Orthorhombic Al4AsSb3 from first principles

Al4AsSb3 was derived from Ga4AsSb3 (Amm2; itself made from GaSb by substitution) by replacing Ga by Al.

PBEsol: plane-wave DFT (our DFT code), gave the structure
HSE06: hybrid DFT (our DFT code), at the PBEsol geometry
PET-OMAD-S: machine-learned potential, relaxed for itself
r2SCAN: meta-GGA DFT (VASP), relaxed for itself

Computing times, on virtual CPUs of a shared Intel Xeon (Granite Rapids) server
Method | k-points | One run
PBEsol (our DFT code) | 9×5×5 | 2.5 min on 1 CPU
r2SCAN (VASP) | 9×5×5 | not given
HSE06 (our DFT code) | 5×3×3 | 5.9 min on 1 CPU
PET-OMAD-S | n/a | under 1 s on 1 CPU
One run is the wall time to compute the 8-atom cell from scratch, at fixed geometry with those k-points, plus any analysis of its bands, orbitals and charges, which differs between methods.

data_Al4AsSb3
_symmetry_space_group_name_H-M 'Amm2'
_symmetry_Int_Tables_number 38
_cell_length_a 4.268
_cell_length_b 8.543
_cell_length_c 12.077
_cell_angle_alpha 90
_cell_angle_beta 90
_cell_angle_gamma 90
loop_
_atom_site_label
_atom_site_fract_x
_atom_site_fract_y
_atom_site_fract_z
Al1 0 0.2385 0.2452
Al2 0.5 0 0.4999
Al3 0.5 0 0.0093
As1 0 0 0.1242
Sb1 0.5 0.2509 0.3749
Sb2 0 0 0.6265

Band gap (eV): PBEsol gives 0.45, HSE06 gives 1.14, r2SCAN gives 0.84
Formation energy (eV/atom): PBEsol gives −0.175, PET-OMAD-S gives −0.174
Volume per atom (Å³): PBEsol gives 27.52, PET-OMAD-S gives 27.50, r2SCAN gives 27.81
Bulk modulus (GPa): PET-OMAD-S gives 53
Shear modulus (GPa): PET-OMAD-S gives 30
Highest TO phonon at Γ (cm⁻¹): PBEsol gives 348, PET-OMAD-S gives 349

In PBEsol the gap is direct; the valence edge is mainly Sb p; the conduction edge is mainly Al s and As s.

At 0 K, PBEsol finds no imaginary vibration at the zone centre.